Relaxed structures: HfTiVN3

The amount of O in HfTiVN3 was varied, by putting it in place of one N atom (next to 3 Hf and 3 Ti) in cells of 24 and 12 atoms. In each cell the atoms and the lattice relaxed.

O substituting for N (next to 3 Hf and 3 Ti) in HfTiVN3 (P3m1), 8.33% O, relaxed in r2SCAN (VASP):
{"group": "P3m1", "cell": {"a": 6.154, "c": 7.324}, "sites": [["Hf", "1b", "1/3", "2/3", 0.6574], ["Hf", "3d", 0.339, 0.1695, 0.6596], ["N", "1b", "1/3", "2/3", 0.1878], ["N", "1c", "2/3", "1/3", 0.4889], ["N", "3d", 0.0015, 0.5008, 0.84], ["N", "3d", 0.1651, 0.3302, 0.4892], ["N", "3d", 0.3274, 0.1637, 0.1631], ["O", "1a", 0, 0, 0.8331], ["Ti", "1c", "2/3", "1/3", 0.0136], ["Ti", "3d", 0.1782, 0.3564, 0.0229], ["V", "1a", 0, 0, 0.3287], ["V", "3d", 0.5085, 0.017, 0.3222]]}

O substituting for N (next to 3 Hf and 3 Ti) in HfTiVN3 (P3m1), 8.33% O, relaxed in PBEsol (Quantum ESPRESSO):
{"group": "P3m1", "cell": {"a": 6.087, "c": 7.305}, "sites": [["Hf", "1b", "1/3", "2/3", 0.659], ["Hf", "3d", 0.3388, 0.1694, 0.6605], ["N", "1b", "1/3", "2/3", 0.1861], ["N", "1c", "2/3", "1/3", 0.4849], ["N", "3d", 0.0014, 0.5007, 0.8437], ["N", "3d", 0.1656, 0.3313, 0.4835], ["N", "3d", 0.3288, 0.1644, 0.1655], ["O", "1a", 0, 0, 0.8395], ["Ti", "1c", "2/3", "1/3", 0.0107], ["Ti", "3d", 0.1772, 0.3544, 0.0206], ["V", "1a", 0, 0, 0.3288], ["V", "3d", 0.5083, 0.0166, 0.3231]]}

O substituting for N (next to 3 Hf and 3 Ti) in HfTiVN3 (P3m1), 16.7% O, relaxed in r2SCAN (VASP):
12
Lattice="1.5395 -2.6665 0 -3.079 0 0 0 0 -14.7079" pbc="T T T"
N 0 -1.778 -13.543
Hf -1.54 -0.889 -12.247
N 0 0 -10.954
V 0 -1.778 -9.722
N -1.54 -0.889 -8.587
Ti 0 0 -7.651
O 0 -1.778 -6.137
Hf -1.54 -0.889 -4.731
N 0 0 -3.564
V 0 -1.778 -2.446
N -1.54 -0.889 -1.246
Ti 0 0 -0.066

O substituting for N (next to 3 Hf and 3 Ti) in HfTiVN3 (P3m1), 16.7% O, relaxed in PBEsol (Quantum ESPRESSO):
12
Lattice="1.5243 -2.6402 0 -3.0486 0 0 0 0 -14.648" pbc="T T T"
N 0 -1.76 -13.511
Hf -1.524 -0.88 -12.203
N 0 0 -10.875
V 0 -1.76 -9.692
N -1.524 -0.88 -8.565
Ti 0 0 -7.608
O 0 -1.76 -6.142
Hf -1.524 -0.88 -4.724
N 0 0 -3.513
V 0 -1.76 -2.421
N -1.524 -0.88 -1.25
Ti 0 0 -0.061
